Computed properties of TiPtS2Se2 (Pm)

The starting structure is that of PtSSe (P3m1), with half of the Pt replaced by Ti in one ordered arrangement.

Structure relaxed by PBE+D3(BJ) in our DFT code. Also run on that structure: G0W0@PBE (VASP). Relaxed separately: the machine-learned potential SevenNet-l3i5+D3(BJ).

Computing times, on virtual CPUs of a shared Intel Xeon (Granite Rapids) server
Method | k-points | One run
PBE+D3(BJ) (our DFT code) | 4×7×4 | 46 s on 1 CPU
r2SCAN+D3(BJ) (our DFT code) | 4×7×4 | 39 s on 1 CPU
HSEsol (VASP) | 2×4×2 | not given
G0W0@PBE (VASP) | 2×3×2 | not given
SevenNet-l3i5+D3(BJ) | n/a | under 1 s on 1 CPU
One run is the wall time to compute the 6-atom cell from scratch, at fixed geometry with those k-points, plus any analysis of its bands, orbitals and charges, which differs between methods.

The G0W0@PBE k-mesh misses a band edge, which was reached by a step of 0.22 eV along the PBE+D3(BJ) bands. Spin-orbit coupling is left out of the properties listed below, though the crystal holds Pt. The formation energy's elemental references include the S8 molecule.

data_TiPtS2Se2
_symmetry_space_group_name_H-M 'Pm'
_symmetry_Int_Tables_number 6
_cell_length_a 5.656
_cell_length_b 3.537
_cell_length_c 5.826
_cell_angle_alpha 90
_cell_angle_beta 90.47
_cell_angle_gamma 90
loop_
_atom_site_label
_atom_site_fract_x
_atom_site_fract_y
_atom_site_fract_z
S1 0.7837 0 0.1734
S2 0.7153 0.5 0.6824
Ti1 0.977 0 0.7879
Se1 0.2425 0.5 0.0001
Se2 0.2843 0 0.4982
Pt1 0.9971 0.5 0.3581

Property | PBE+D3(BJ) | G0W0@PBE | SevenNet-l3i5+D3(BJ)
Band gap (eV) | 0.14 | 0.65 | n/a
Formation energy (eV/atom) | −0.801 | n/a | −0.829
Volume per atom (Å³) | 19.42 | n/a | 19.31
Bulk modulus (GPa) | 46 | n/a | 56
Shear modulus (GPa) | 29 | n/a | 21

The tight-binding model GFN1-xTB has no result, as it relaxes the crystal to another structure.

At 0 K, PBE+D3(BJ) finds no imaginary vibration at the zone centre.